Relaxed structures: TaMoS4

In strained TaMoS4, one Mo atom in 4 was replaced by V, Nb or Re. All runs used one cell of 24 atoms, in which the atoms and the lattice normal to the strained plane relaxed.

TaMoS4 (P-6m2), under -1.2% of biaxial strain in the (0001) plane, relaxed in PBE+D3(BJ) (VASP):
{"group": "P-6m2", "cell": {"a": 3.188, "c": 12.049}, "sites": [["Mo", "1d", "1/3", "2/3", 0.5], ["S", "2g", 0, 0, 0.3714], ["S", "2h", "1/3", "2/3", 0.1332], ["Ta", "1a", 0, 0, 0]]}

V substituting for Mo in TaMoS4 (P-6m2), under -1.2% of biaxial strain in the (0001) plane, 1 in 4, relaxed in PBE+D3(BJ) (VASP):
{"group": "P-6m2", "cell": {"a": 6.376, "c": 11.974}, "sites": [["Mo", "3k", 0.5002, 0.0004, 0.5], ["S", "2g", 0, 0, 0.1339], ["S", "2i", "2/3", "1/3", 0.3709], ["S", "6n", 0, 0.5, 0.1343], ["S", "6n", 0.1634, 0.3269, 0.3737], ["Ta", "1e", "2/3", "1/3", 0], ["Ta", "3j", 0.1668, 0.3336, 0], ["V", "1b", 0, 0, 0.5]]}

Nb substituting for Mo in TaMoS4 (P-6m2), under -1.2% of biaxial strain in the (0001) plane, 1 in 4, relaxed in PBE+D3(BJ) (VASP):
{"group": "P-6m2", "cell": {"a": 6.376, "c": 12.022}, "sites": [["Mo", "3k", 0.0012, 0.5006, 0.5], ["Nb", "1b", 0, 0, 0.5], ["S", "2g", 0, 0, 0.1334], ["S", "2i", "2/3", "1/3", 0.3719], ["S", "6n", 0.1692, 0.3383, 0.3699], ["S", "6n", 0.5, 0.0001, 0.1337], ["Ta", "1e", "2/3", "1/3", 0], ["Ta", "3j", 0.1667, 0.3334, 0]]}

Re substituting for Mo in TaMoS4 (P-6m2), under -1.2% of biaxial strain in the (0001) plane, 1 in 4, relaxed in PBE+D3(BJ) (VASP):
{"group": "P-6m2", "cell": {"a": 6.376, "c": 11.873}, "sites": [["Mo", "3k", 0.5005, 0.0011, 0.5], ["Re", "1b", 0, 0, 0.5], ["S", "2g", 0, 0, 0.1349], ["S", "2i", "2/3", "1/3", 0.3683], ["S", "6n", 0.1654, 0.3307, 0.3695], ["S", "6n", 0.5, 0, 0.1352], ["Ta", "1e", "2/3", "1/3", 0], ["Ta", "3j", 0.1669, 0.3337, 0]]}
